Crystal record: HfZrSnS2Te3Se (Cm)

This crystal was modelled from HfZr2S2Se4 (Cm; itself made from ZrSe2 by substitution) by replacing 75% of the Se by Te in an ordered pattern, then rearranging the Se and Te atoms into a pattern of space group Cm, then replacing 50% of the Zr by Sn in an ordered pattern.

Our DFT code relaxed the cell in rVV10, with our DFT code's soft PAW datasets, plane waves to 420 eV, Gaussian smearing of 0.1 eV. A copy was also relaxed with the hybrid HSE06+D3(BJ) (our DFT code).

Computing times, on virtual CPUs of a shared AMD EPYC server
Method | k-points | One run
rVV10 (our DFT code) | 9×5×4 | 2.9 min on 1 CPU
TM (VASP) | 9×5×4 | not given
r2SCAN+D3(BJ) (our DFT code) | 9×5×4 | 78 s on 2 CPUs
HISS (our DFT code) | 9×5×4 | 2.9 min on 8 CPUs
HSE06+D3(BJ) (our DFT code) | 9×5×4 | 1.9 min on 8 CPUs
One run is the wall time to compute the 9-atom cell from scratch, at fixed geometry with those k-points, plus any analysis of its bands, orbitals and charges, which differs between methods.

The formation energy's elemental references include the S8 molecule. HSE06+D3(BJ) (our DFT code): In tests on layered crystals, this functional made a layer's own lattice about 1% too small, and put the layers about 3% too close. HSE06+D3(BJ) tends to make a metal's bands too wide and its moments too large, so a GGA is often nearer to measurement. The density of states is a broadened average over interpolated bands, and can be 20% or more from the value at the Fermi level itself. The geometry comes from the rVV10 functional, which tends to make lattice constants too large, by up to about 3%.

The crystal is monoclinic (Cm). Its primitive cell in JSON:
{"lattice_angstrom": [[0.0, -3.8693, 0.0], [-7.3516, 1.9346, -0.1885], [2.4915, -0.0001, -9.1282]], "species": ["S", "S", "Te", "Te", "Te", "Se", "Sn", "Zr", "Hf"], "fractional": [[0.2056, 0.4112, 0.1559], [0.8553, 0.7105, 0.4792], [0.7883, 0.5766, 0.857], [0.1305, 0.2609, 0.5275], [0.5283, 0.0565, 0.7946], [0.4928, 0.9856, 0.2239], [0.9845, 0.9689, 0.0111], [0.6862, 0.3725, 0.312], [0.3286, 0.6572, 0.6387]]}

Property | rVV10 | HSE06+D3(BJ)
Formation energy (eV/atom) | −0.856 | −0.999
Volume per atom (Å³) | 29.05 | 26.33
Bulk modulus (GPa) | 25 | n/a
Density of states within 0.4 eV of E_F (states/eV per atom) | 0.37 | 0.18

It has no band gap in rVV10. It has none in HISS or HSE06+D3(BJ) either.

At 0 K, rVV10 finds no imaginary vibration at the zone centre. Its rVV10 energy of mixing from HfZr2S2Te3Se and HfSn2S2Te3Se in the P1 structure is −20 meV/atom.